Monoclinic Ti3Co2RuSi3 from first principles

This crystal was derived from Ti3Co2NiSi3 (Cm; itself made from CoSi2 by substitution) by replacing Ni by Ru.

The geometry is from r2SCAN (VASP, 450 eV cutoff) under symmetry constraints. Values from PBEsol (VASP) and the machine-learned potential PET-OMat-S follow a separate relaxation.

Computing times, on virtual CPUs of a shared Intel Xeon server
Method | k-points | One run
r2SCAN (VASP) | 8×6×8 | 3.9 min on 16 CPUs
PBEsol (VASP) | 8×6×8 | 2.6 min on 4 CPUs
PET-OMat-S | n/a | under 1 s on 1 CPU
One run is the wall time to compute the 9-atom cell from scratch, at fixed geometry with those k-points, plus any analysis of its bands, orbitals and charges, which differs between methods.

A machine-learned potential finds that this structure, once disturbed, distorts and gains at least 43 meV per atom. The properties listed below are for a state with no moment on Co. The density of states is a broadened average over interpolated bands, and can be 20% or more from the value at the Fermi level itself.

data_Ti3Co2RuSi3
_symmetry_space_group_name_H-M 'Cm'
_symmetry_Int_Tables_number 8
_cell_length_a 12.998
_cell_length_b 3.862
_cell_length_c 5.895
_cell_angle_alpha 90
_cell_angle_beta 114.72
_cell_angle_gamma 90
loop_
_atom_site_label
_atom_site_fract_x
_atom_site_fract_y
_atom_site_fract_z
Si1 0.8385 0 0.6088
Si2 0.1667 0 0.905
Si3 0.825 0 0.044
Ti1 0.4899 0 0.2493
Ti2 0.1736 0 0.4307
Ti3 0.5058 0 0.762
Co1 0.0002 0 0.0044
Co2 0.6676 0 0.6701
Ru1 0.3329 0 0.3257

Method | Formation energy (eV/atom) | Volume per atom (Å³) | Bulk modulus (GPa) | Density of states at E_F (states/eV per atom)
r2SCAN | −0.347 | 14.93 | n/a | 0.68
PBEsol | −0.413 | 14.70 | n/a | 0.71
PET-OMat-S | −0.367 | 15.21 | 143 | n/a

It has no band gap in r2SCAN.

At 0 K, PET-OMat-S finds a vibration that is very soft or unstable.